Cubic Mg3NBi from first principles

The starting structure is a calculated one from the Open Quantum Materials Database.

Method
r2SCAN: meta-GGA DFT (VASP), gave the structure
HSE06: hybrid DFT (VASP), at the r2SCAN geometry
PBEsol: plane-wave DFT (VASP), relaxed for itself

Computing times, on virtual CPUs of a shared AMD EPYC server
Method | k-points | One run
r2SCAN (VASP) | 6×6×6 | not given
PBEsol (VASP) | 6×6×6 | not given
TASK (GPAW) | 6×6×6 | 73 s on 2 CPUs
MVS (VASP) | 6×6×6 | not given
PBEsol0 (VASP) | 4×4×4 | not given
HSE06 (VASP) | 4×4×4 | not given
One run is the wall time to compute the 5-atom cell from scratch, at fixed geometry with those k-points, plus any analysis of its bands, orbitals and charges, which differs between methods. Semilocal runs correct the energies, forces and stresses of HSE06 (VASP) for a coarse k-mesh, and a single run's time leaves them out.

Spin-orbit coupling is left out of the properties listed below, though the crystal holds Bi. The thermal expansion is from quasi-harmonic theory to first order, for the perfect crystal. Against 74 measured crystals, r2SCAN's mean coefficient was typically 10% off, and one time in ten 30% or more. PBEsol's was no worse, at 9% and 21%. The phonons were computed in supercells, with k-meshes of their own. The learned potential's expansion is only a rough guide: typically 10% off PBEsol's, and at times a third or more. The HSE06 k-mesh is coarse, which can put its gap about 0.05 eV off.

Structure
data_Mg3NBi
_symmetry_space_group_name_H-M 'Pm-3m'
_symmetry_Int_Tables_number 221
_cell_length_a 4.387
_cell_length_b 4.387
_cell_length_c 4.387
_cell_angle_alpha 90
_cell_angle_beta 90
_cell_angle_gamma 90
loop_
_atom_site_label
_atom_site_fract_x
_atom_site_fract_y
_atom_site_fract_z
N1 0.5 0.5 0.5
Mg1 0 0.5 0.5
Bi1 0 0 0

Stability
At 0 K, r2SCAN finds no imaginary vibration at the zone centre.

Properties
Property | Method and value
Band gap (eV) | r2SCAN gives 1.13, HSE06 gives 1.27, PBEsol gives 0.65
Formation energy (eV/atom) | r2SCAN gives −0.658, PBEsol gives −0.597
Volume per atom (Å³) | r2SCAN gives 16.89, PBEsol gives 16.92
Mean linear thermal expansion coefficient at 300 K (10⁻⁶/K) | r2SCAN gives 14.1, PBEsol gives 14.5

In r2SCAN the gap is indirect; the valence edge is mainly Bi p and N p. TASK in the program GPAW disagrees on the band gap, giving 2.25 eV. The hybrid PBEsol0 in the program VASP disagrees on the band gap, giving 1.92 eV.